Relaxed structures: Cd4S3Te

Biaxial strain was applied to Cd4S3Te in the (0001) plane. Positive strain is tensile. Indices refer to the conventional cell of the ordered crystal (P3m1). The atoms and the rest of the lattice relaxed, so that the only stress is the imposed one.

Cd4S3Te (P3m1), relaxed in LDA (GPAW):
{"group": "P3m1", "cell": {"a": 4.172, "c": 13.685}, "sites": [["Cd", "1a", 0, 0, 0.5061], ["Cd", "1a", 0, 0, 0.9806], ["Cd", "1b", "1/3", "2/3", 0.2711], ["Cd", "1c", "2/3", "1/3", 0.7432], ["S", "1a", 0, 0, 0.6887], ["S", "1b", "1/3", "2/3", 0.4519], ["S", "1c", "2/3", "1/3", 0.926], ["Te", "1a", 0, 0, 0.1824]]}

Cd4S3Te (P3m1), relaxed in vdW-DF-C09 (SIESTA):
{"group": "P3m1", "cell": {"a": 4.248, "c": 13.945}, "sites": [["Cd", "1a", 0, 0, 0.5066], ["Cd", "1a", 0, 0, 0.9793], ["Cd", "1b", "1/3", "2/3", 0.2723], ["Cd", "1c", "2/3", "1/3", 0.743], ["S", "1a", 0, 0, 0.6889], ["S", "1b", "1/3", "2/3", 0.4528], ["S", "1c", "2/3", "1/3", 0.9253], ["Te", "1a", 0, 0, 0.1819]]}

Cd4S3Te (P3m1), -1.2% biaxial strain in the (0001) plane, relaxed in PBEsol (VASP):
{"group": "P3m1", "cell": {"a": 4.184, "c": 14.035}, "sites": [["Cd", "1a", 0, 0, 0.5073], ["Cd", "1a", 0, 0, 0.9816], ["Cd", "1b", "1/3", "2/3", 0.2724], ["Cd", "1c", "2/3", "1/3", 0.7444], ["S", "1a", 0, 0, 0.6875], ["S", "1b", "1/3", "2/3", 0.4507], ["S", "1c", "2/3", "1/3", 0.9248], ["Te", "1a", 0, 0, 0.1812]]}

Cd4S3Te (P3m1), -1.2% biaxial strain in the (0001) plane, relaxed in LDA (GPAW):
{"group": "P3m1", "cell": {"a": 4.122, "c": 13.834}, "sites": [["Cd", "1a", 0, 0, 0.5073], ["Cd", "1a", 0, 0, 0.9821], ["Cd", "1b", "1/3", "2/3", 0.2722], ["Cd", "1c", "2/3", "1/3", 0.7445], ["S", "1a", 0, 0, 0.6874], ["S", "1b", "1/3", "2/3", 0.4504], ["S", "1c", "2/3", "1/3", 0.9249], ["Te", "1a", 0, 0, 0.1812]]}

Cd4S3Te (P3m1), -1.2% biaxial strain in the (0001) plane, relaxed in r2SCAN (VASP):
{"group": "P3m1", "cell": {"a": 4.227, "c": 14.128}, "sites": [["Cd", "1a", 0, 0, 0.507], ["Cd", "1a", 0, 0, 0.9819], ["Cd", "1b", "1/3", "2/3", 0.2717], ["Cd", "1c", "2/3", "1/3", 0.7443], ["S", "1a", 0, 0, 0.6876], ["S", "1b", "1/3", "2/3", 0.4508], ["S", "1c", "2/3", "1/3", 0.9248], ["Te", "1a", 0, 0, 0.1817]]}

Cd4S3Te (P3m1), -1.2% biaxial strain in the (0001) plane, relaxed in vdW-DF-C09 (SIESTA):
{"group": "P3m1", "cell": {"a": 4.197, "c": 14.107}, "sites": [["Cd", "1a", 0, 0, 0.5077], ["Cd", "1a", 0, 0, 0.9809], ["Cd", "1b", "1/3", "2/3", 0.2733], ["Cd", "1c", "2/3", "1/3", 0.7442], ["S", "1a", 0, 0, 0.6876], ["S", "1b", "1/3", "2/3", 0.4513], ["S", "1c", "2/3", "1/3", 0.9241], ["Te", "1a", 0, 0, 0.1808]]}

Cd4S3Te (P3m1), -2.4% biaxial strain in the (0001) plane, relaxed in PBEsol (VASP):
{"group": "P3m1", "cell": {"a": 4.133, "c": 14.187}, "sites": [["Cd", "1a", 0, 0, 0.5085], ["Cd", "1a", 0, 0, 0.9832], ["Cd", "1b", "1/3", "2/3", 0.2734], ["Cd", "1c", "2/3", "1/3", 0.7457], ["S", "1a", 0, 0, 0.6862], ["S", "1b", "1/3", "2/3", 0.4493], ["S", "1c", "2/3", "1/3", 0.9237], ["Te", "1a", 0, 0, 0.18]]}

Cd4S3Te (P3m1), -2.4% biaxial strain in the (0001) plane, relaxed in LDA (GPAW):
{"group": "P3m1", "cell": {"a": 4.072, "c": 13.985}, "sites": [["Cd", "1a", 0, 0, 0.5085], ["Cd", "1a", 0, 0, 0.9836], ["Cd", "1b", "1/3", "2/3", 0.2733], ["Cd", "1c", "2/3", "1/3", 0.7458], ["S", "1a", 0, 0, 0.6861], ["S", "1b", "1/3", "2/3", 0.449], ["S", "1c", "2/3", "1/3", 0.9238], ["Te", "1a", 0, 0, 0.1799]]}

Cd4S3Te (P3m1), -2.4% biaxial strain in the (0001) plane, relaxed in r2SCAN (VASP):
{"group": "P3m1", "cell": {"a": 4.176, "c": 14.278}, "sites": [["Cd", "1a", 0, 0, 0.5082], ["Cd", "1a", 0, 0, 0.9835], ["Cd", "1b", "1/3", "2/3", 0.2727], ["Cd", "1c", "2/3", "1/3", 0.7456], ["S", "1a", 0, 0, 0.6863], ["S", "1b", "1/3", "2/3", 0.4494], ["S", "1c", "2/3", "1/3", 0.9238], ["Te", "1a", 0, 0, 0.1805]]}

Cd4S3Te (P3m1), -2.4% biaxial strain in the (0001) plane, relaxed in vdW-DF-C09 (SIESTA):
{"group": "P3m1", "cell": {"a": 4.146, "c": 14.271}, "sites": [["Cd", "1a", 0, 0, 0.5089], ["Cd", "1a", 0, 0, 0.9826], ["Cd", "1b", "1/3", "2/3", 0.2743], ["Cd", "1c", "2/3", "1/3", 0.7455], ["S", "1a", 0, 0, 0.6862], ["S", "1b", "1/3", "2/3", 0.4498], ["S", "1c", "2/3", "1/3", 0.923], ["Te", "1a", 0, 0, 0.1796]]}

Cd4S3Te (P3m1), -3.6% biaxial strain in the (0001) plane, relaxed in PBEsol (VASP):
{"group": "P3m1", "cell": {"a": 4.083, "c": 14.338}, "sites": [["Cd", "1a", 0, 0, 0.5097], ["Cd", "1a", 0, 0, 0.9847], ["Cd", "1b", "1/3", "2/3", 0.2744], ["Cd", "1c", "2/3", "1/3", 0.747], ["S", "1a", 0, 0, 0.685], ["S", "1b", "1/3", "2/3", 0.4478], ["S", "1c", "2/3", "1/3", 0.9226], ["Te", "1a", 0, 0, 0.1788]]}

Cd4S3Te (P3m1), -3.6% biaxial strain in the (0001) plane, relaxed in LDA (GPAW):
{"group": "P3m1", "cell": {"a": 4.022, "c": 14.136}, "sites": [["Cd", "1a", 0, 0, 0.5097], ["Cd", "1a", 0, 0, 0.9852], ["Cd", "1b", "1/3", "2/3", 0.2743], ["Cd", "1c", "2/3", "1/3", 0.7472], ["S", "1a", 0, 0, 0.6848], ["S", "1b", "1/3", "2/3", 0.4475], ["S", "1c", "2/3", "1/3", 0.9227], ["Te", "1a", 0, 0, 0.1788]]}

Cd4S3Te (P3m1), -3.6% biaxial strain in the (0001) plane, relaxed in r2SCAN (VASP):
{"group": "P3m1", "cell": {"a": 4.125, "c": 14.435}, "sites": [["Cd", "1a", 0, 0, 0.5094], ["Cd", "1a", 0, 0, 0.9848], ["Cd", "1b", "1/3", "2/3", 0.2739], ["Cd", "1c", "2/3", "1/3", 0.7469], ["S", "1a", 0, 0, 0.6851], ["S", "1b", "1/3", "2/3", 0.4479], ["S", "1c", "2/3", "1/3", 0.9227], ["Te", "1a", 0, 0, 0.1793]]}

Cd4S3Te (P3m1), -3.6% biaxial strain in the (0001) plane, relaxed in vdW-DF-C09 (SIESTA):
{"group": "P3m1", "cell": {"a": 4.095, "c": 14.436}, "sites": [["Cd", "1a", 0, 0, 0.5101], ["Cd", "1a", 0, 0, 0.9842], ["Cd", "1b", "1/3", "2/3", 0.2752], ["Cd", "1c", "2/3", "1/3", 0.7469], ["S", "1a", 0, 0, 0.6849], ["S", "1b", "1/3", "2/3", 0.4483], ["S", "1c", "2/3", "1/3", 0.9219], ["Te", "1a", 0, 0, 0.1785]]}

Cd4S3Te (P3m1), -3.6% biaxial strain in the (0001) plane, other dimensions held, relaxed in PBEsol (VASP):
{"group": "P3m1", "cell": {"a": 4.083, "c": 13.884}, "sites": [["Cd", "1a", 0, 0, 0.5082], ["Cd", "1a", 0, 0, 0.9823], ["Cd", "1b", "1/3", "2/3", 0.2738], ["Cd", "1c", "2/3", "1/3", 0.745], ["S", "1a", 0, 0, 0.6869], ["S", "1b", "1/3", "2/3", 0.4504], ["S", "1c", "2/3", "1/3", 0.924], ["Te", "1a", 0, 0, 0.1794]]}

Cd4S3Te (P3m1), -3.6% biaxial strain in the (0001) plane, other dimensions held, relaxed in LDA (GPAW):
{"group": "P3m1", "cell": {"a": 4.022, "c": 13.685}, "sites": [["Cd", "1a", 0, 0, 0.5082], ["Cd", "1a", 0, 0, 0.9828], ["Cd", "1b", "1/3", "2/3", 0.2736], ["Cd", "1c", "2/3", "1/3", 0.7451], ["S", "1a", 0, 0, 0.6868], ["S", "1b", "1/3", "2/3", 0.4501], ["S", "1c", "2/3", "1/3", 0.9241], ["Te", "1a", 0, 0, 0.1794]]}

Cd4S3Te (P3m1), -3.6% biaxial strain in the (0001) plane, other dimensions held, relaxed in r2SCAN (VASP):
{"group": "P3m1", "cell": {"a": 4.125, "c": 13.977}, "sites": [["Cd", "1a", 0, 0, 0.5079], ["Cd", "1a", 0, 0, 0.9826], ["Cd", "1b", "1/3", "2/3", 0.2731], ["Cd", "1c", "2/3", "1/3", 0.745], ["S", "1a", 0, 0, 0.687], ["S", "1b", "1/3", "2/3", 0.4505], ["S", "1c", "2/3", "1/3", 0.924], ["Te", "1a", 0, 0, 0.18]]}

Cd4S3Te (P3m1), -3.6% biaxial strain in the (0001) plane, other dimensions held, relaxed in vdW-DF-C09 (SIESTA):
{"group": "P3m1", "cell": {"a": 4.095, "c": 13.946}, "sites": [["Cd", "1a", 0, 0, 0.5086], ["Cd", "1a", 0, 0, 0.9816], ["Cd", "1b", "1/3", "2/3", 0.2745], ["Cd", "1c", "2/3", "1/3", 0.7449], ["S", "1a", 0, 0, 0.687], ["S", "1b", "1/3", "2/3", 0.451], ["S", "1c", "2/3", "1/3", 0.9234], ["Te", "1a", 0, 0, 0.179]]}
